Relaxed structures: Sc2TiSnN

In Sc2TiSnN, one N atom in 6 was replaced by O, P or As. All runs used one cell of 30 atoms, in which the atoms and the lattice relaxed.

Sc2TiSnN (P4/mmm), relaxed in r2SCAN+D3(BJ):
{"group": "P4/mmm", "cell": {"a": 4.466, "c": 4.101}, "sites": [["N", "1b", 0, 0, 0.5], ["Sc", "2e", 0, 0.5, 0.5], ["Sn", "1c", 0.5, 0.5, 0], ["Ti", "1a", 0, 0, 0]]}

O substituting for N in Sc2TiSnN (P4/mmm), 1 in 6, relaxed in r2SCAN:
{"group": "I4/mmm", "cell": {"a": 6.368, "c": 24.604}, "sites": [["N", "2a", 0, 0, 0], ["N", "4e", 0, 0, 0.1665], ["N", "4e", 0, 0, 0.3337], ["O", "2b", 0, 0, 0.5], ["Sc", "8h", 0.2484, 0.2484, 0], ["Sc", "16m", 0.2498, 0.2498, 0.1664], ["Sn", "4d", 0, 0.5, 0.25], ["Sn", "8g", 0, 0.5, 0.0831], ["Ti", "4e", 0, 0, 0.083], ["Ti", "4e", 0, 0, 0.25], ["Ti", "4e", 0, 0, 0.4157]]}

O substituting for N in Sc2TiSnN (P4/mmm), 1 in 6, relaxed in PBEsol:
{"group": "I4/mmm", "cell": {"a": 6.29, "c": 24.533}, "sites": [["N", "2a", 0, 0, 0], ["N", "4e", 0, 0, 0.1665], ["N", "4e", 0, 0, 0.3335], ["O", "2b", 0, 0, 0.5], ["Sc", "8h", 0.2487, 0.2487, 0], ["Sc", "16m", 0.2498, 0.2498, 0.1665], ["Sn", "4d", 0, 0.5, 0.25], ["Sn", "8g", 0, 0.5, 0.0832], ["Ti", "4e", 0, 0, 0.083], ["Ti", "4e", 0, 0, 0.25], ["Ti", "4e", 0, 0, 0.4157]]}

O substituting for N in Sc2TiSnN (P4/mmm), 1 in 6, relaxed in r2SCAN+D3(BJ):
{"group": "I4/mmm", "cell": {"a": 6.326, "c": 24.521}, "sites": [["N", "2a", 0, 0, 0], ["N", "4e", 0, 0, 0.1665], ["N", "4e", 0, 0, 0.3337], ["O", "2b", 0, 0, 0.5], ["Sc", "8h", 0.2486, 0.2486, 0], ["Sc", "16m", 0.2498, 0.2498, 0.1664], ["Sn", "4d", 0, 0.5, 0.25], ["Sn", "8g", 0, 0.5, 0.0831], ["Ti", "4e", 0, 0, 0.083], ["Ti", "4e", 0, 0, 0.25], ["Ti", "4e", 0, 0, 0.4158]]}

O substituting for N in Sc2TiSnN (P4/mmm), 1 in 6, relaxed in HSE06:
{"group": "I4/mmm", "cell": {"a": 6.382, "c": 24.356}, "sites": [["N", "2a", 0, 0, 0], ["N", "4e", 0, 0, 0.1666], ["N", "4e", 0, 0, 0.3338], ["O", "2b", 0, 0, 0.5], ["Sc", "8h", 0.248, 0.248, 0], ["Sc", "16m", 0.2498, 0.2498, 0.1664], ["Sn", "4d", 0, 0.5, 0.25], ["Sn", "8g", 0, 0.5, 0.0831], ["Ti", "4e", 0, 0, 0.0829], ["Ti", "4e", 0, 0, 0.25], ["Ti", "4e", 0, 0, 0.416]]}

O substituting for N in Sc2TiSnN (P4/mmm), 1 in 6, relaxed in HSE12:
{"group": "I4/mmm", "cell": {"a": 6.391, "c": 24.246}, "sites": [["N", "2a", 0, 0, 0], ["N", "4e", 0, 0, 0.1666], ["N", "4e", 0, 0, 0.3339], ["O", "2b", 0, 0, 0.5], ["Sc", "8h", 0.248, 0.248, 0], ["Sc", "16m", 0.2499, 0.2499, 0.1662], ["Sn", "4d", 0, 0.5, 0.25], ["Sn", "8g", 0, 0.5, 0.083], ["Ti", "4e", 0, 0, 0.0829], ["Ti", "4e", 0, 0, 0.25], ["Ti", "4e", 0, 0, 0.4162]]}

P substituting for N in Sc2TiSnN (P4/mmm), 1 in 6, relaxed in r2SCAN:
{"group": "I4/mmm", "cell": {"a": 6.446, "c": 25.133}, "sites": [["N", "2a", 0, 0, 0], ["N", "4e", 0, 0, 0.1661], ["N", "4e", 0, 0, 0.3282], ["P", "2b", 0, 0, 0.5], ["Sc", "8h", 0.2357, 0.2357, 0], ["Sc", "16m", 0.2498, 0.2498, 0.1688], ["Sn", "4d", 0, 0.5, 0.25], ["Sn", "8g", 0, 0.5, 0.0847], ["Ti", "4e", 0, 0, 0.0849], ["Ti", "4e", 0, 0, 0.2481], ["Ti", "4e", 0, 0, 0.4072]]}

P substituting for N in Sc2TiSnN (P4/mmm), 1 in 6, relaxed in PBEsol:
{"group": "I4/mmm", "cell": {"a": 6.371, "c": 25.013}, "sites": [["N", "2a", 0, 0, 0], ["N", "4e", 0, 0, 0.1662], ["N", "4e", 0, 0, 0.3283], ["P", "2b", 0, 0, 0.5], ["Sc", "8h", 0.2355, 0.2355, 0], ["Sc", "16m", 0.2496, 0.2496, 0.1687], ["Sn", "4d", 0, 0.5, 0.25], ["Sn", "8g", 0, 0.5, 0.0845], ["Ti", "4e", 0, 0, 0.0848], ["Ti", "4e", 0, 0, 0.2481], ["Ti", "4e", 0, 0, 0.4074]]}

P substituting for N in Sc2TiSnN (P4/mmm), 1 in 6, relaxed in r2SCAN+D3(BJ):
{"group": "I4/mmm", "cell": {"a": 6.403, "c": 25.032}, "sites": [["N", "2a", 0, 0, 0], ["N", "4e", 0, 0, 0.1661], ["N", "4e", 0, 0, 0.3283], ["P", "2b", 0, 0, 0.5], ["Sc", "8h", 0.2358, 0.2358, 0], ["Sc", "16m", 0.2497, 0.2497, 0.1687], ["Sn", "4d", 0, 0.5, 0.25], ["Sn", "8g", 0, 0.5, 0.0846], ["Ti", "4e", 0, 0, 0.0848], ["Ti", "4e", 0, 0, 0.2482], ["Ti", "4e", 0, 0, 0.4074]]}

P substituting for N in Sc2TiSnN (P4/mmm), 1 in 6, relaxed in HSE06:
{"group": "I4/mmm", "cell": {"a": 6.452, "c": 24.907}, "sites": [["N", "2a", 0, 0, 0], ["N", "4e", 0, 0, 0.1661], ["N", "4e", 0, 0, 0.3282], ["P", "2b", 0, 0, 0.5], ["Sc", "8h", 0.2362, 0.2362, 0], ["Sc", "16m", 0.2497, 0.2497, 0.3313], ["Sn", "4d", 0, 0.5, 0.25], ["Sn", "8g", 0, 0.5, 0.0846], ["Ti", "4e", 0, 0, 0.0849], ["Ti", "4e", 0, 0, 0.2482], ["Ti", "4e", 0, 0, 0.4072]]}

P substituting for N in Sc2TiSnN (P4/mmm), 1 in 6, relaxed in HSE12:
{"group": "I4/mmm", "cell": {"a": 6.453, "c": 24.825}, "sites": [["N", "2a", 0, 0, 0], ["N", "4e", 0, 0, 0.1662], ["N", "4e", 0, 0, 0.3282], ["P", "2b", 0, 0, 0.5], ["Sc", "8h", 0.2366, 0.2366, 0], ["Sc", "16m", 0.2492, 0.2492, 0.3314], ["Sn", "4d", 0, 0.5, 0.25], ["Sn", "8g", 0, 0.5, 0.0845], ["Ti", "4e", 0, 0, 0.0849], ["Ti", "4e", 0, 0, 0.2484], ["Ti", "4e", 0, 0, 0.4075]]}

As substituting for N in Sc2TiSnN (P4/mmm), 1 in 6, relaxed in r2SCAN:
{"group": "I4/mmm", "cell": {"a": 6.475, "c": 25.241}, "sites": [["As", "2b", 0, 0, 0.5], ["N", "2a", 0, 0, 0], ["N", "4e", 0, 0, 0.1661], ["N", "4e", 0, 0, 0.327], ["Sc", "8h", 0.2314, 0.2314, 0], ["Sc", "16m", 0.2497, 0.2497, 0.1692], ["Sn", "4d", 0, 0.5, 0.25], ["Sn", "8g", 0, 0.5, 0.0851], ["Ti", "4e", 0, 0, 0.0855], ["Ti", "4e", 0, 0, 0.2475], ["Ti", "4e", 0, 0, 0.4045]]}

As substituting for N in Sc2TiSnN (P4/mmm), 1 in 6, relaxed in PBEsol:
{"group": "I4/mmm", "cell": {"a": 6.401, "c": 25.121}, "sites": [["As", "2b", 0, 0, 0.5], ["N", "2a", 0, 0, 0], ["N", "4e", 0, 0, 0.1661], ["N", "4e", 0, 0, 0.327], ["Sc", "8h", 0.2314, 0.2314, 0], ["Sc", "16m", 0.2495, 0.2495, 0.1691], ["Sn", "4d", 0, 0.5, 0.25], ["Sn", "8g", 0, 0.5, 0.0849], ["Ti", "4e", 0, 0, 0.0854], ["Ti", "4e", 0, 0, 0.2475], ["Ti", "4e", 0, 0, 0.4047]]}

As substituting for N in Sc2TiSnN (P4/mmm), 1 in 6, relaxed in r2SCAN+D3(BJ):
{"group": "I4/mmm", "cell": {"a": 6.432, "c": 25.139}, "sites": [["As", "2b", 0, 0, 0.5], ["N", "2a", 0, 0, 0], ["N", "4e", 0, 0, 0.166], ["N", "4e", 0, 0, 0.327], ["Sc", "8h", 0.2316, 0.2316, 0], ["Sc", "16m", 0.2497, 0.2497, 0.1692], ["Sn", "4d", 0, 0.5, 0.25], ["Sn", "8g", 0, 0.5, 0.085], ["Ti", "4e", 0, 0, 0.0854], ["Ti", "4e", 0, 0, 0.2476], ["Ti", "4e", 0, 0, 0.4047]]}

As substituting for N in Sc2TiSnN (P4/mmm), 1 in 6, relaxed in HSE06:
{"group": "I4/mmm", "cell": {"a": 6.478, "c": 25.045}, "sites": [["As", "2b", 0, 0, 0.5], ["N", "2a", 0, 0, 0], ["N", "4e", 0, 0, 0.1661], ["N", "4e", 0, 0, 0.3269], ["Sc", "8h", 0.2316, 0.2316, 0], ["Sc", "16m", 0.2497, 0.2497, 0.3307], ["Sn", "4d", 0, 0.5, 0.25], ["Sn", "8g", 0, 0.5, 0.0851], ["Ti", "4e", 0, 0, 0.0856], ["Ti", "4e", 0, 0, 0.2476], ["Ti", "4e", 0, 0, 0.4043]]}

As substituting for N in Sc2TiSnN (P4/mmm), 1 in 6, relaxed in HSE12:
{"group": "I4/mmm", "cell": {"a": 6.478, "c": 24.974}, "sites": [["As", "2b", 0, 0, 0.5], ["N", "2a", 0, 0, 0], ["N", "4e", 0, 0, 0.1663], ["N", "4e", 0, 0, 0.3269], ["Sc", "8h", 0.232, 0.232, 0], ["Sc", "16m", 0.249, 0.249, 0.3308], ["Sn", "4d", 0, 0.5, 0.25], ["Sn", "8g", 0, 0.5, 0.0849], ["Ti", "4e", 0, 0, 0.0856], ["Ti", "4e", 0, 0, 0.2478], ["Ti", "4e", 0, 0, 0.4045]]}
